Trigonal Pt3RhCo6 from first principles

This crystal was modelled from Ir3RhCo6 (P3m1; itself made from Co by substitution) by replacing Ir by Pt.

We optimised the atoms and lattice with plane-wave PBEsol in our DFT code, keeping the symmetry. We then ran r2SCAN (VASP) on the result. For comparison we relaxed it with the hybrid HSE06 (our DFT code) and the machine-learned potential MACE-MPA-0.

Computing times, on virtual CPUs of a shared AMD EPYC server
Method | k-points | One run
PBEsol (our DFT code) | 13×13×2 | 55 s on 4 CPUs
r2SCAN (VASP) | 13×13×2 | not given
mTASK (VASP) | 13×13×2 | not given
HSEsol (our DFT code) | 12×12×2 | 2.7 min on 16 CPUs
HSE06 (our DFT code) | 12×12×2 | 1.7 min on 16 CPUs
MACE-MPA-0 | n/a | under 1 s on 1 CPU
PBEsol+DMFT (w2dynamics) | 20×20×2 | not given
One run is the wall time to compute the 10-atom cell from scratch, at fixed geometry with those k-points, plus any analysis of its bands, orbitals and charges, which differs between methods. DMFT's k-points and times are for primitive cells, which can have fewer atoms, and one run covers its bands and all the iterations of its loop.

HSE06 tends to make a metal's bands too wide and its moments too large, so a GGA is often nearer to measurement. The density of states is a broadened average over interpolated bands, and can be 20% or more from the value at the Fermi level itself. The spins were started parallel, and another order may lie lower.

The crystal is trigonal (P3m1). Its primitive cell in extended XYZ format, in Å:
10
Lattice="2.6349 0 0 -1.3174 2.2819 0 0 0 20.7272" pbc="T T T"
Co 0 1.521 0.879
Co 0 1.521 5.147
Co 0 1.521 9.433
Co 1.317 0.761 11.304
Co 0 1.521 17.828
Co 1.317 0.761 19.71
Rh 0 1.521 13.336
Pt 1.317 0.761 3.019
Pt 1.317 0.761 7.279
Pt 1.317 0.761 15.702

At 0 K, MACE-MPA-0 finds no imaginary vibration at the zone centre. In PBEsol it is unstable against its elements.

Property | Method and value
Formation energy (eV/atom) | PBEsol gives 0.038, HSE06 gives −0.226, MACE-MPA-0 gives 0.014
Spin moment per atom (μB) | PBEsol gives 1.20, HSE06 gives 1.41, r2SCAN gives 1.31
Volume per atom (Å³) | PBEsol gives 12.46, HSE06 gives 13.41, MACE-MPA-0 gives 13.09
Bulk modulus (GPa) | MACE-MPA-0 gives 223
Density of states at E_F (states/eV per atom) | PBEsol gives 1.03, HSE06 gives 0.37, r2SCAN gives 0.78

It has no band gap in PBEsol. It has none in HSEsol or HSE06 either. Dynamical mean-field theory (PBEsol+DMFT in w2dynamics; U = 7.3 eV and J = 0.88 eV on Co d; U = 4.5 eV and J = 0.67 eV on Rh d) describes the paramagnet at 600 K. Such results depend on U and J. The paramagnet is a metal whose quasiparticles are damped, so its mass enhancement is rough. It has a mass enhancement of 2.6 and unscreened d moments of up to 1.4 μB.